Relaxed structures: BaRu2O6

In BaRu2O6, a fraction x of the Ru atoms was replaced by Fe. Every composition used one cell of 9 atoms with 2 of these sites, and the atoms and the lattice relaxed.

BaRu2O6 (P-31m), relaxed in LAK (VASP):
{"group": "P-31m", "cell": {"a": 5.361, "c": 5.478}, "sites": [["Ba", "1a", 0, 0, 0], ["O", "6k", 0, 0.3931, 0.3096], ["Ru", "2d", "1/3", "2/3", 0.5]]}

BaFeRuO6 (P312), spin-polarized, relaxed in LAK (VASP):
{"group": "P312", "cell": {"a": 5.114, "c": 5.805}, "sites": [["Ba", "1a", 0, 0, 0], ["Fe", "1d", "1/3", "2/3", 0.5], ["O", "6l", 0.0128, 0.3873, 0.3159], ["Ru", "1f", "2/3", "1/3", 0.5]]}

BaFe2O6 (P-31m), spin-polarized, not the ground state, relaxed in PBEsol (our DFT code):
{"group": "P-31m", "cell": {"a": 4.882, "c": 5.731}, "sites": [["Ba", "1a", 0, 0, 0], ["Fe", "2d", "1/3", "2/3", 0.5], ["O", "6k", 0, 0.3853, 0.3194]]}

BaFe2O6 (P-31m), spin-polarized, not the ground state, relaxed in LAK (VASP):
{"group": "P-31m", "cell": {"a": 4.981, "c": 5.764}, "sites": [["Ba", "1a", 0, 0, 0], ["Fe", "2d", "1/3", "2/3", 0.5], ["O", "6k", 0, 0.391, 0.3173]]}

BaFe2O6 (P-31m), spin-polarized, not the ground state, relaxed in HSE06 (our DFT code):
{"group": "P-31m", "cell": {"a": 4.898, "c": 5.758}, "sites": [["Ba", "1a", 0, 0, 0], ["Fe", "2d", "1/3", "2/3", 0.5], ["O", "6k", 0, 0.389, 0.321]]}
